Relaxed structures from a DFT study of N on Se's site in InSe (R3m)

They can include metastable forms and reference structures, such as a clean host or a free molecule. Learned potentials proposed many of the starting structures, and made any amorphous part.

A periodic cell (In24NSe23, charge -1), relaxed in r2SCAN+rVV10:
48
Lattice="-8.0384 2.3205 -8.4174 -2.0096 -8.1217 -8.4174 -10.048 1.1602 8.4174" pbc="T T T"
In -10.051 -5.8 -14.067
Se -10.045 -3.473 -12.808
Se -6.111 -5.81 -9.713
Se -12.036 -2.362 -9.714
Se -8.08 -2.383 -9.704
N -10.06 -5.802 -9.293
In -11.791 -4.786 -8.54
In -8.323 -4.805 -8.538
In -16.014 -4.655 -8.454
In -4.09 -4.656 -8.451
In -10.055 -1.164 -8.452
In -6.067 -1.206 -8.447
In -16.052 -4.656 -5.665
In -12.031 -4.651 -5.738
In -8.061 -4.654 -5.733
In -4.04 -4.65 -5.66
In -14.05 -1.152 -5.679
In -10.047 -1.161 -5.657
In -6.045 -1.172 -5.659
Se -14.038 -5.799 -4.392
Se -10.045 -5.798 -4.371
Se -6.045 -5.798 -4.385
Se -16.064 -2.323 -4.407
Se -12.057 -2.331 -4.401
Se -8.043 -2.337 -4.389
Se -4.015 -2.321 -4.395
Se -14.072 1.165 -4.404
Se -10.041 1.161 -4.373
Se -6.018 1.16 -4.396
Se -12.072 -4.619 -1.28
Se -8.041 -4.645 -1.3
Se -14.082 -1.169 -1.3
Se -10.004 -1.104 -1.286
Se -6.061 -1.121 -1.291
Se -1.996 -1.15 -1.297
Se -16.057 2.303 -1.275
Se -11.984 2.319 -1.303
In -6.014 -3.476 -0.052
In -8.032 0.317 -0.123
In -12.042 -6.953 -0.021
In -10.034 -3.439 -0.034
In -12.054 0 -0.043
In -4.03 -0.005 -0.034
In -8.031 0.032 2.679
In -10.045 -3.47 2.753
In -12.047 0.004 2.75
In -4.016 0.003 2.76
Se -10.026 -1.15 4.014

A periodic cell (In24NSe23, charge +1), relaxed in r2SCAN+rVV10:
48
Lattice="-8.0384 2.3205 -8.4174 -2.0096 -8.1217 -8.4174 -10.048 1.1602 8.4174" pbc="T T T"
In -10.057 -5.804 -14.064
Se -10.053 -3.477 -12.811
Se -6.109 -5.806 -9.709
Se -12.03 -2.363 -9.713
Se -8.076 -2.374 -9.701
N -10.049 -5.798 -9.111
In -11.825 -4.757 -8.525
In -8.271 -4.769 -8.525
In -16.02 -4.645 -8.468
In -4.073 -4.644 -8.473
In -10.053 -1.14 -8.467
In -16.063 -4.65 -5.668
In -8.044 -4.652 -5.699
In -12.053 -4.64 -5.697
In -4.031 -4.646 -5.668
In -14.063 -1.163 -5.68
In -6.034 -1.161 -5.667
In -10.05 -1.147 -5.66
Se -14.054 -5.808 -4.398
Se -10.051 -5.806 -4.4
Se -6.037 -5.809 -4.401
Se -16.069 -2.329 -4.403
Se -12.059 -2.325 -4.404
Se -8.043 -2.332 -4.412
Se -4.029 -2.329 -4.391
Se -14.078 1.156 -4.415
Se -10.048 1.158 -4.366
Se -6.02 1.159 -4.4
Se -12.065 -4.622 -1.296
Se -8.04 -4.643 -1.316
Se -14.07 -1.16 -1.322
Se -10.002 -1.109 -1.284
Se -6.061 -1.117 -1.293
Se -1.988 -1.144 -1.326
Se -16.057 2.316 -1.288
Se -11.972 2.328 -1.296
In -6.021 -3.48 -0.066
In -16.098 -0.031 -0.052
In -12.059 0 -0.053
In -8.033 0.266 -0.121
In -12.044 -6.951 -0.035
In -10.036 -3.455 -0.044
In -4.014 -0.011 -0.047
In -8.04 0.009 2.71
In -10.046 -3.489 2.754
In -12.064 -0.009 2.757
In -4.011 -0.011 2.756
Se -10.038 -1.167 4.006

A periodic cell (In24NSe23, charge +1, atomic moments summing to 1.3 μB), relaxed in r2SCAN+rVV10:
48
Lattice="-8.0384 2.3205 -8.4174 -2.0096 -8.1217 -8.4174 -10.048 1.1602 8.4174" pbc="T T T"
In -10.039 -5.793 -14.101
Se -10.05 -3.474 -12.832
Se -6.115 -5.797 -9.716
Se -12.035 -2.363 -9.714
Se -8.074 -2.376 -9.727
N -10.059 -5.793 -8.969
In -16.026 -4.657 -8.492
In -11.878 -4.727 -8.473
In -8.233 -4.734 -8.498
In -4.075 -4.638 -8.476
In -10.048 -1.155 -8.47
In -6.056 -1.201 -8.465
In -16.053 -4.662 -5.687
In -12.036 -4.638 -5.653
In -8.066 -4.639 -5.666
In -4.033 -4.642 -5.676
In -14.058 -1.162 -5.682
In -10.035 -1.162 -5.673
In -6.034 -1.176 -5.668
Se -14.052 -5.822 -4.408
Se -10.043 -5.807 -4.357
Se -6.038 -5.801 -4.407
Se -16.06 -2.34 -4.421
Se -12.049 -2.305 -4.395
Se -8.035 -2.322 -4.382
Se -4.012 -2.326 -4.401
Se -14.068 1.157 -4.421
Se -10.044 1.166 -4.418
Se -6.014 1.156 -4.423
Se -12.076 -4.612 -1.311
Se -8.035 -4.646 -1.324
Se -14.081 -1.161 -1.329
Se -10.003 -1.108 -1.312
Se -6.073 -1.11 -1.3
Se -2.003 -1.149 -1.315
Se -16.055 2.293 -1.307
Se -11.962 2.316 -1.296
In -12.034 -6.946 -0.063
In -10.039 -3.451 -0.057
In -6.028 -3.474 -0.076
In -12.056 -0.018 -0.059
In -4.028 -0.002 -0.06
In -8.052 0.218 -0.076
In -10.04 -3.485 2.739
In -12.048 -0.021 2.739
In -8.055 0.02 2.742
In -4.022 0.006 2.741
Se -10.043 -1.179 4.022

A periodic cell (In24NSe23, atomic moments summing to 0.7 μB), relaxed in r2SCAN+rVV10:
48
Lattice="-8.0384 2.3205 -8.4174 -2.0096 -8.1217 -8.4174 -10.048 1.1602 8.4174" pbc="T T T"
In -10.051 -5.8 -14.093
Se -10.051 -3.484 -12.814
Se -6.114 -5.808 -9.708
Se -12.032 -2.365 -9.706
Se -8.081 -2.378 -9.696
N -10.052 -5.797 -9.093
In -11.833 -4.759 -8.503
In -8.264 -4.767 -8.495
In -16.017 -4.651 -8.465
In -4.082 -4.648 -8.463
In -6.056 -1.194 -8.46
In -10.056 -1.148 -8.451
In -16.057 -4.651 -5.674
In -12.05 -4.641 -5.689
In -8.051 -4.648 -5.681
In -4.037 -4.649 -5.664
In -14.057 -1.158 -5.674
In -10.052 -1.151 -5.653
In -6.038 -1.161 -5.666
Se -14.057 -5.806 -4.385
Se -10.051 -5.799 -4.368
Se -6.035 -5.805 -4.38
Se -16.069 -2.328 -4.405
Se -12.059 -2.321 -4.386
Se -8.042 -2.32 -4.391
Se -4.026 -2.326 -4.39
Se -14.07 1.158 -4.397
Se -10.035 1.168 -4.376
Se -6.023 1.168 -4.406
Se -12.073 -4.618 -1.3
Se -8.037 -4.642 -1.307
Se -14.076 -1.164 -1.314
Se -2 -1.151 -1.32
Se -10.001 -1.108 -1.277
Se -6.064 -1.118 -1.284
Se -16.054 2.308 -1.293
Se -11.973 2.319 -1.296
In -12.044 -6.953 -0.05
In -6.017 -3.478 -0.051
In -8.033 0.26 -0.089
In -10.041 -3.456 -0.039
In -12.06 -0.005 -0.041
In -4.02 -0.008 -0.035
In -8.033 0.021 2.726
In -10.049 -3.485 2.751
In -12.061 -0.004 2.758
In -4.013 -0.002 2.762
Se -10.037 -1.166 4.016

A periodic cell (In24NSe23, charge -1), relaxed in r2SCAN+rVV10:
48
Lattice="-8.0384 2.3205 -8.4174 -2.0096 -8.1217 -8.4174 -10.048 1.1602 8.4174" pbc="T T T"
In -10.022 -5.792 -14.069
Se -10.047 -3.449 -12.828
Se -10.054 -5.798 -9.731
Se -6.051 -5.805 -9.716
Se -12.066 -2.336 -9.705
Se -8.046 -2.338 -9.71
In -16.055 -4.655 -8.442
In -12.038 -4.651 -8.364
In -8.065 -4.659 -8.373
In -4.049 -4.653 -8.439
In -10.055 -1.17 -8.444
In -6.052 -1.163 -8.444
In -16.007 -4.657 -5.654
In -10.047 -1.167 -5.652
In -6.067 -1.207 -5.651
In -11.781 -4.786 -5.561
In -8.308 -4.801 -5.569
In -4.09 -4.657 -5.647
In -14.049 -1.152 -5.641
N -10.046 -5.796 -4.811
Se -13.983 -5.803 -4.386
Se -6.103 -5.811 -4.379
Se -12.03 -2.361 -4.391
Se -8.073 -2.388 -4.392
Se -16.072 -2.324 -4.388
Se -4.027 -2.33 -4.385
Se -5.994 1.143 -4.404
Se -14.094 1.203 -4.4
Se -10.025 1.166 -4.384
Se -12.063 -4.637 -1.284
Se -8.038 -4.646 -1.286
Se -14.079 -1.164 -1.288
Se -6.043 -1.162 -1.284
Se -2.008 -1.163 -1.298
Se -10.032 -1.147 -1.286
Se -16.073 2.326 -1.292
Se -12.035 2.318 -1.291
In -10.045 -3.467 -0.025
In -6.022 -3.481 -0.015
In -12.056 -0.003 -0.024
In -8.033 0.032 0.047
In -4.026 -0.004 -0.026
In -10.022 -3.421 2.761
In -12.052 0 2.768
In -4.019 -0.002 2.767
In -8.032 0.322 2.85
Se -10.002 -1.096 4.025
In -10.051 1.158 8.395

A periodic cell (In24NSe23, charge +1), relaxed in r2SCAN+rVV10:
48
Lattice="-8.0384 2.3205 -8.4174 -2.0096 -8.1217 -8.4174 -10.048 1.1602 8.4174" pbc="T T T"
In -10.03 -5.793 -14.038
Se -10.062 -3.46 -12.79
Se -10.052 -5.79 -9.693
Se -6.033 -5.796 -9.691
Se -12.057 -2.314 -9.679
Se -8.036 -2.31 -9.686
In -16.06 -4.64 -8.411
In -12.05 -4.627 -8.387
In -8.045 -4.635 -8.402
In -4.027 -4.637 -8.424
In -14.059 -1.15 -8.404
In -10.046 -1.138 -8.43
In -11.827 -4.77 -5.561
In -8.271 -4.789 -5.572
In -16.024 -4.66 -5.611
In -4.084 -4.652 -5.621
In -14.064 -1.163 -5.603
In -10.05 -1.153 -5.626
In -6.063 -1.203 -5.627
In -12.048 2.306 -5.63
N -10.052 -5.812 -4.981
Se -13.984 -5.808 -4.367
Se -6.111 -5.818 -4.376
Se -12.029 -2.373 -4.378
Se -8.081 -2.4 -4.391
Se -16.083 -2.331 -4.351
Se -6.01 1.135 -4.37
Se -14.098 1.2 -4.384
Se -4.037 -2.335 -4.349
Se -10.03 1.163 -4.347
Se -12.056 -4.636 -1.266
Se -8.028 -4.638 -1.256
Se -14.062 -1.155 -1.278
Se -10.036 -1.153 -1.257
Se -6.033 -1.156 -1.264
Se -1.993 -1.146 -1.295
Se -16.063 2.336 -1.267
Se -12.039 2.326 -1.259
In -12.053 -6.958 -0.004
In -10.045 -3.479 -0.003
In -16.074 0.01 -0.014
In -12.059 0.001 0
In -8.031 0.019 0.02
In -4.008 -0.001 -0.016
In -10.037 -3.45 2.795
In -12.064 -0.014 2.811
In -8.036 0.254 2.851
Se -10 -1.115 4.041

A periodic cell (In24NSe23, charge +1, atomic moments summing to 1.3 μB), relaxed in r2SCAN+rVV10:
48
Lattice="-8.0384 2.3205 -8.4174 -2.0096 -8.1217 -8.4174 -10.048 1.1602 8.4174" pbc="T T T"
In -10.021 -5.786 -14.042
Se -10.054 -3.451 -12.797
Se -10.059 -5.8 -9.745
Se -6.046 -5.79 -9.689
Se -12.062 -2.302 -9.7
Se -8.037 -2.308 -9.714
In -16.065 -4.65 -8.418
In -12.036 -4.63 -8.435
In -8.081 -4.632 -8.437
In -4.036 -4.634 -8.426
In -10.043 -1.152 -8.437
In -6.037 -1.163 -8.428
In -8.229 -4.75 -5.602
In -16.024 -4.67 -5.617
In -11.864 -4.742 -5.618
In -4.07 -4.643 -5.627
In -14.064 -1.171 -5.605
In -10.034 -1.167 -5.643
In -6.06 -1.208 -5.628
N -10.047 -5.812 -5.122
Se -13.968 -5.817 -4.39
Se -6.104 -5.809 -4.384
Se -12.019 -2.374 -4.388
Se -8.071 -2.398 -4.369
Se -16.076 -2.339 -4.359
Se -4.021 -2.327 -4.359
Se -6.003 1.129 -4.374
Se -14.093 1.199 -4.395
Se -10.039 1.159 -4.38
Se -12.064 -4.628 -1.266
Se -8.026 -4.645 -1.256
Se -14.072 -1.156 -1.279
Se -10.053 -1.164 -1.299
Se -6.045 -1.157 -1.275
Se -2.002 -1.146 -1.276
Se -16.068 2.323 -1.269
Se -12.046 2.319 -1.265
In -12.049 -6.951 -0.005
In -10.045 -3.469 -0.009
In -6.023 -3.47 -0.001
In -12.053 -0.009 -0.01
In -8.064 0.023 -0.012
In -4.029 0.002 -0.028
In -10.028 -3.442 2.787
In -12.047 -0.026 2.787
In -4.018 -0.003 2.773
In -8.046 0.201 2.81
Se -9.998 -1.114 4.056

A periodic cell (In24NSe23, atomic moments summing to 0.7 μB), relaxed in r2SCAN+rVV10:
48
Lattice="-8.0384 2.3205 -8.4174 -2.0096 -8.1217 -8.4174 -10.048 1.1602 8.4174" pbc="T T T"
In -10.028 -5.792 -14.062
Se -10.055 -3.458 -12.811
Se -10.053 -5.795 -9.718
Se -6.042 -5.802 -9.707
Se -12.065 -2.328 -9.699
Se -8.042 -2.317 -9.699
In -16.066 -4.647 -8.427
In -12.045 -4.64 -8.391
In -8.053 -4.642 -8.406
In -10.058 -1.147 -8.442
In -11.823 -4.764 -5.577
In -8.265 -4.784 -5.588
In -16.018 -4.658 -5.635
In -4.081 -4.652 -5.642
In -14.059 -1.16 -5.625
In -10.049 -1.154 -5.645
In -6.065 -1.194 -5.645
N -10.047 -5.805 -4.959
Se -13.983 -5.806 -4.38
Se -6.102 -5.814 -4.385
Se -12.028 -2.364 -4.388
Se -8.076 -2.392 -4.402
Se -16.076 -2.331 -4.366
Se -4.038 -2.332 -4.368
Se -6.005 1.146 -4.387
Se -14.094 1.201 -4.4
Se -10.026 1.166 -4.364
Se -12.059 -4.64 -1.289
Se -8.036 -4.646 -1.281
Se -14.067 -1.158 -1.292
Se -10.038 -1.156 -1.272
Se -6.04 -1.164 -1.278
Se -2.002 -1.153 -1.309
Se -16.068 2.332 -1.294
Se -12.041 2.324 -1.276
In -14.081 -3.483 -0.022
In -10.048 -3.482 -0.017
In -6.027 -3.483 -0.003
In -16.08 0.009 -0.025
In -12.062 0.001 -0.011
In -8.034 0.02 0.015
In -4.015 -0.007 -0.025
In -10.027 -3.449 2.775
In -12.064 -0.01 2.788
In -4.009 -0.009 2.771
In -8.036 0.262 2.833
Se -10.002 -1.113 4.025
In -10.047 1.159 8.395

A periodic cell (In64NSe63, charge +1), relaxed in r2SCAN+rVV10:
128
Lattice="-16.0767 0 0 -8.0384 -13.9229 0 -8.0384 -4.641 16.8348" pbc="T T T"
In -24.11 -13.93 2.768
In -20.098 -13.923 2.767
In -16.078 -13.917 2.763
In -12.056 -13.926 2.77
In -22.101 -10.441 2.767
In -18.089 -10.433 2.766
In -14.072 -10.433 2.771
In -10.048 -10.439 2.77
In -20.089 -6.959 2.761
In -16.081 -6.955 2.769
In -12.064 -6.957 2.765
In -8.041 -6.955 2.763
In -18.083 -3.489 2.769
In -14.066 -3.486 2.77
In -10.049 -3.482 2.763
In -6.029 -3.482 2.765
Se -20.096 -11.604 4.034
Se -16.081 -11.597 4.032
Se -12.06 -11.604 4.03
Se -8.038 -11.608 4.033
Se -18.086 -8.121 4.041
Se -14.072 -8.119 4.039
Se -10.051 -8.123 4.034
Se -6.029 -8.122 4.027
Se -16.075 -4.64 4.048
Se -12.055 -4.642 4.042
Se -8.04 -4.639 4.038
Se -4.021 -4.642 4.039
Se -14.067 -1.161 4.045
Se -10.049 -1.157 4.031
Se -6.031 -1.156 4.034
Se -2.006 -1.161 4.04
Se -20.101 -13.925 7.143
Se -16.08 -13.925 7.13
Se -12.061 -13.923 7.144
Se -22.109 -10.451 7.133
Se -18.092 -10.448 7.124
Se -14.08 -10.447 7.124
Se -10.053 -10.449 7.138
Se -20.095 -6.968 7.126
Se -16.082 -6.972 7.122
Se -12.062 -6.968 7.127
Se -8.037 -6.957 7.098
Se -18.087 -3.483 7.135
Se -14.072 -3.485 7.14
Se -10.04 -3.488 7.103
Se -6.034 -3.485 7.105
Se -24.12 -13.925 7.153
In -22.102 -12.76 8.418
In -18.084 -12.762 8.401
In -14.077 -12.76 8.404
In -10.057 -12.76 8.423
In -20.096 -9.283 8.4
In -16.086 -9.286 8.402
In -12.072 -9.285 8.398
In -8.038 -9.263 8.382
In -18.087 -5.811 8.399
In -14.074 -5.816 8.398
In -10.043 -5.805 8.382
In -6.033 -5.803 8.384
In -16.08 -2.336 8.415
In -12.04 -2.337 8.38
In -8.038 -2.33 8.386
In -4.034 -2.336 8.386
In -28.145 -16.258 11.18
In -20.083 -16.26 11.175
In -16.078 -16.253 11.178
In -24.12 -15.979 11.239
In -22.34 -12.899 11.246
In -18.121 -12.768 11.194
In -14.042 -12.766 11.197
In -24.116 -9.27 11.173
In -20.116 -9.313 11.191
In -16.083 -9.288 11.193
In -12.052 -9.314 11.188
In -22.109 -5.811 11.175
In -18.073 -5.782 11.19
In -14.088 -5.787 11.187
In -10.05 -5.81 11.172
In -25.895 -12.901 11.254
N -24.116 -13.929 11.8
Se -26.086 -17.342 12.417
Se -28.063 -13.93 12.416
Se -20.175 -13.934 12.414
Se -16.083 -13.931 12.444
Se -26.092 -10.511 12.405
Se -22.147 -10.513 12.415
Se -20.098 -6.968 12.444
Se -12.062 -6.969 12.441
Se -14.109 -3.421 12.405
Se -18.097 -10.453 12.463
Se -14.069 -10.45 12.464
Se -16.08 -6.963 12.465
Se -8.044 -6.962 12.453
Se -10.046 -3.493 12.454
Se -6.034 -3.491 12.453
Se -28.127 -16.243 15.54
Se -24.111 -16.231 15.529
Se -20.096 -16.242 15.545
Se -16.074 -16.245 15.549
Se -26.112 -12.764 15.523
Se -22.112 -12.764 15.531
Se -18.088 -12.767 15.537
Se -14.061 -12.767 15.535
Se -24.112 -9.281 15.536
Se -20.096 -9.281 15.53
Se -16.073 -9.279 15.534
Se -12.05 -9.279 15.529
Se -22.099 -5.805 15.542
Se -18.082 -5.796 15.536
Se -14.06 -5.796 15.535
Se -10.044 -5.802 15.546
In -26.119 -15.074 16.804
In -22.105 -15.075 16.807
In -18.083 -15.08 16.806
In -14.058 -15.08 16.806
In -24.115 -11.596 16.809
In -20.098 -11.597 16.803
In -16.073 -11.599 16.803
In -12.047 -11.598 16.799
In -22.102 -8.128 16.812
In -18.085 -8.124 16.805
In -14.061 -8.124 16.805
In -10.044 -8.129 16.812
In -24.106 -4.647 16.806
In -20.092 -4.642 16.807
In -16.071 -4.636 16.798
In -12.053 -4.644 16.807

A periodic cell (In64NSe63, atomic moments summing to 0.7 μB), relaxed in r2SCAN+rVV10:
128
Lattice="-16.0767 0 0 -8.0384 -13.9229 0 -8.0384 -4.641 16.8348" pbc="T T T"
In -24.112 -13.923 2.768
In -20.1 -13.921 2.765
In -16.076 -13.913 2.757
In -12.057 -13.92 2.766
In -22.105 -10.445 2.766
In -18.088 -10.441 2.766
In -14.067 -10.443 2.769
In -10.049 -10.444 2.767
In -20.09 -6.964 2.759
In -16.081 -6.956 2.768
In -12.062 -6.964 2.76
In -8.041 -6.961 2.763
In -18.084 -3.483 2.766
In -14.07 -3.48 2.767
In -10.05 -3.479 2.762
In -6.029 -3.477 2.762
Se -20.097 -11.604 4.038
Se -16.079 -11.6 4.039
Se -12.059 -11.603 4.041
Se -8.039 -11.603 4.041
Se -18.086 -8.124 4.041
Se -14.072 -8.122 4.035
Se -10.053 -8.123 4.035
Se -6.028 -8.122 4.03
Se -16.077 -4.641 4.045
Se -12.059 -4.645 4.032
Se -8.041 -4.641 4.031
Se -4.022 -4.645 4.03
Se -14.067 -1.162 4.043
Se -10.047 -1.157 4.028
Se -6.033 -1.156 4.032
Se -2.011 -1.162 4.036
Se -24.115 -13.92 7.103
Se -20.105 -13.92 7.136
Se -16.076 -13.917 7.138
Se -12.052 -13.919 7.14
Se -22.111 -10.451 7.139
Se -18.091 -10.445 7.131
Se -14.071 -10.444 7.131
Se -10.048 -10.449 7.144
Se -20.09 -6.967 7.134
Se -16.079 -6.966 7.126
Se -12.063 -6.964 7.135
Se -8.037 -6.959 7.109
Se -18.08 -3.478 7.138
Se -14.074 -3.479 7.144
Se -10.045 -3.48 7.11
Se -6.027 -3.479 7.113
In -24.116 -16.221 8.415
In -26.108 -12.772 8.421
In -22.122 -12.772 8.418
In -18.093 -12.763 8.407
In -14.062 -12.761 8.41
In -20.101 -9.287 8.405
In -16.081 -9.284 8.4
In -12.06 -9.285 8.406
In -8.038 -9.269 8.395
In -18.082 -5.799 8.405
In -14.074 -5.803 8.405
In -10.043 -5.797 8.386
In -6.03 -5.798 8.386
In -12.047 -2.323 8.393
In -8.037 -2.323 8.39
In -4.023 -2.322 8.396
In -28.135 -16.243 11.185
In -20.09 -16.245 11.182
In -16.079 -16.248 11.18
In -24.116 -16 11.233
In -25.914 -12.888 11.242
In -22.316 -12.885 11.236
In -18.126 -12.766 11.196
In -14.028 -12.766 11.2
In -24.115 -9.277 11.182
In -20.117 -9.315 11.194
In -16.077 -9.284 11.192
In -12.042 -9.313 11.196
In -22.11 -5.803 11.176
In -18.069 -5.766 11.195
In -14.086 -5.769 11.195
In -10.049 -5.8 11.177
N -24.113 -13.925 11.785
Se -26.087 -17.339 12.438
Se -22.143 -17.34 12.431
Se -28.06 -13.925 12.443
Se -20.171 -13.925 12.438
Se -16.079 -13.924 12.442
Se -26.09 -10.507 12.429
Se -22.143 -10.506 12.434
Se -20.097 -6.964 12.44
Se -12.06 -6.962 12.444
Se -18.091 -10.447 12.464
Se -14.066 -10.447 12.467
Se -16.078 -6.959 12.464
Se -8.043 -6.96 12.455
Se -10.049 -3.485 12.458
Se -6.031 -3.486 12.452
Se -28.131 -16.241 15.537
Se -24.112 -16.224 15.522
Se -20.093 -16.242 15.538
Se -16.074 -16.244 15.539
Se -26.111 -12.767 15.527
Se -22.116 -12.769 15.534
Se -18.085 -12.767 15.534
Se -14.063 -12.765 15.535
Se -24.113 -9.28 15.539
Se -20.096 -9.28 15.534
Se -16.073 -9.28 15.538
Se -12.051 -9.278 15.531
Se -22.101 -5.801 15.538
Se -18.085 -5.797 15.535
Se -14.061 -5.796 15.531
Se -10.045 -5.799 15.54
In -26.122 -15.08 16.809
In -22.102 -15.084 16.812
In -18.083 -15.084 16.81
In -14.063 -15.083 16.809
In -24.115 -11.598 16.812
In -20.096 -11.603 16.8
In -16.075 -11.603 16.805
In -12.049 -11.6 16.798
In -22.104 -8.119 16.811
In -18.084 -8.119 16.806
In -14.061 -8.117 16.805
In -10.045 -8.12 16.81
In -20.094 -4.637 16.809
In -16.071 -4.629 16.795
In -12.054 -4.637 16.809
In -8.033 -4.64 16.81

A periodic cell (In64NSe63, charge -1), relaxed in r2SCAN+rVV10:
128
Lattice="-16.0767 0 0 -8.0384 -13.9229 0 -8.0384 -4.641 16.8348" pbc="T T T"
In -24.114 -13.921 2.779
In -20.1 -13.921 2.771
In -16.076 -13.919 2.759
In -12.057 -13.922 2.772
In -22.109 -10.442 2.772
In -18.087 -10.441 2.765
In -14.067 -10.442 2.765
In -10.046 -10.441 2.771
In -20.095 -6.96 2.76
In -16.078 -6.959 2.766
In -12.059 -6.961 2.762
In -8.041 -6.961 2.765
In -18.087 -3.478 2.771
In -14.067 -3.477 2.772
In -10.052 -3.48 2.764
In -6.029 -3.478 2.764
Se -20.096 -11.6 4.041
Se -16.077 -11.602 4.037
Se -12.059 -11.6 4.04
Se -8.04 -11.6 4.047
Se -18.089 -8.12 4.038
Se -14.068 -8.121 4.037
Se -10.051 -8.118 4.039
Se -6.028 -8.117 4.035
Se -16.077 -4.641 4.041
Se -12.058 -4.644 4.04
Se -8.041 -4.639 4.032
Se -4.023 -4.642 4.036
Se -14.066 -1.161 4.048
Se -10.046 -1.159 4.033
Se -6.033 -1.159 4.037
Se -2.011 -1.16 4.044
Se -24.113 -13.917 7.114
Se -20.11 -13.915 7.135
Se -12.041 -13.913 7.133
Se -22.108 -10.455 7.135
Se -10.048 -10.453 7.139
Se -8.038 -6.962 7.128
Se -18.072 -3.467 7.133
Se -14.078 -3.471 7.141
Se -10.048 -3.478 7.127
Se -6.025 -3.477 7.13
Se -16.079 -13.92 7.151
Se -18.092 -10.445 7.157
Se -14.065 -10.447 7.158
Se -20.093 -6.962 7.152
Se -16.08 -6.957 7.156
Se -12.062 -6.962 7.152
In -20.102 -16.235 8.4
In -12.044 -16.233 8.397
In -18.107 -12.776 8.416
In -14.047 -12.779 8.416
In -20.119 -9.291 8.415
In -16.078 -9.282 8.417
In -12.039 -9.29 8.417
In -8.037 -9.291 8.401
In -18.088 -5.772 8.414
In -14.067 -5.778 8.416
In -10.043 -5.796 8.399
In -6.033 -5.797 8.4
In -8.038 -2.325 8.402
In -24.115 -16.209 8.473
In -26.099 -12.773 8.474
In -22.129 -12.774 8.474
In -28.119 -16.234 11.188
In -20.107 -16.234 11.191
In -16.078 -16.244 11.189
In -18.145 -12.773 11.204
In -14.008 -12.773 11.204
In -24.114 -9.291 11.192
In -20.135 -9.325 11.203
In -16.078 -9.282 11.202
In -12.017 -9.328 11.204
In -22.108 -5.8 11.187
In -10.048 -5.8 11.187
In -18.067 -5.742 11.203
In -14.088 -5.739 11.204
In -24.114 -15.913 11.275
In -25.841 -12.924 11.276
In -22.387 -12.923 11.277
N -24.114 -13.92 12.008
Se -16.077 -13.914 12.436
Se -20.09 -6.964 12.434
Se -12.068 -6.966 12.432
Se -26.087 -17.335 12.451
Se -22.141 -17.332 12.454
Se -28.058 -13.925 12.452
Se -20.17 -13.924 12.453
Se -26.081 -10.505 12.453
Se -22.145 -10.503 12.452
Se -18.093 -10.445 12.467
Se -14.062 -10.444 12.465
Se -16.077 -6.954 12.464
Se -8.039 -6.96 12.459
Se -10.051 -3.48 12.457
Se -6.025 -3.479 12.454
Se -28.131 -16.241 15.545
Se -24.112 -16.227 15.525
Se -20.093 -16.241 15.544
Se -16.072 -16.24 15.55
Se -26.109 -12.766 15.526
Se -22.114 -12.766 15.53
Se -18.085 -12.762 15.542
Se -14.062 -12.762 15.544
Se -24.111 -9.279 15.544
Se -20.095 -9.28 15.543
Se -16.074 -9.279 15.541
Se -12.052 -9.279 15.541
Se -18.084 -5.795 15.542
Se -14.062 -5.794 15.54
Se -22.102 -5.798 15.55
Se -10.044 -5.799 15.552
In -28.131 -18.558 16.817
In -20.094 -18.558 16.818
In -24.111 -18.547 16.801
In -26.118 -15.078 16.808
In -22.106 -15.079 16.809
In -18.086 -15.082 16.817
In -14.06 -15.082 16.818
In -28.118 -11.605 16.802
In -24.113 -11.602 16.81
In -20.103 -11.606 16.804
In -16.075 -11.601 16.811
In -22.105 -8.121 16.817
In -18.085 -8.117 16.81
In -14.064 -8.116 16.809
In -10.043 -8.123 16.817
In -8.035 -4.638 16.823

A periodic cell (In24NSe23, charge +1), relaxed in HSE06:
48
Lattice="-8.0384 2.3205 -8.4174 -2.0096 -8.1217 -8.4174 -10.048 1.1602 8.4174" pbc="T T T"
In -10.032 -5.796 -14.042
Se -10.06 -3.466 -12.809
Se -10.047 -5.794 -9.663
Se -6.031 -5.798 -9.669
Se -12.059 -2.316 -9.653
Se -8.036 -2.311 -9.659
In -16.067 -4.638 -8.407
In -12.051 -4.632 -8.386
In -8.037 -4.637 -8.398
In -4.023 -4.641 -8.422
In -14.069 -1.156 -8.404
In -10.047 -1.136 -8.426
In -11.815 -4.775 -5.561
In -8.281 -4.787 -5.571
In -16.026 -4.655 -5.613
In -4.078 -4.653 -5.624
In -14.06 -1.165 -5.608
In -6.059 -1.199 -5.629
In -10.053 -1.149 -5.629
In -12.048 2.304 -5.631
N -10.049 -5.807 -5.002
Se -13.978 -5.806 -4.397
Se -6.116 -5.815 -4.409
Se -12.025 -2.378 -4.405
Se -8.082 -2.398 -4.419
Se -16.077 -2.329 -4.371
Se -4.037 -2.337 -4.37
Se -6.011 1.139 -4.391
Se -14.099 1.201 -4.411
Se -10.031 1.163 -4.366
Se -12.052 -4.636 -1.251
Se -14.061 -1.155 -1.254
Se -1.994 -1.145 -1.272
Se -16.064 2.339 -1.253
Se -8.039 -4.642 -1.243
Se -10.039 -1.159 -1.235
Se -6.034 -1.157 -1.236
Se -12.046 2.326 -1.233
In -12.052 -6.955 -0.002
In -10.047 -3.482 0.004
In -16.072 0.014 -0.009
In -12.058 0 0.004
In -8.036 0.012 0.024
In -4.006 -0.001 -0.01
In -10.035 -3.452 2.798
In -12.068 -0.012 2.806
In -8.032 0.271 2.857
Se -9.999 -1.106 4.01
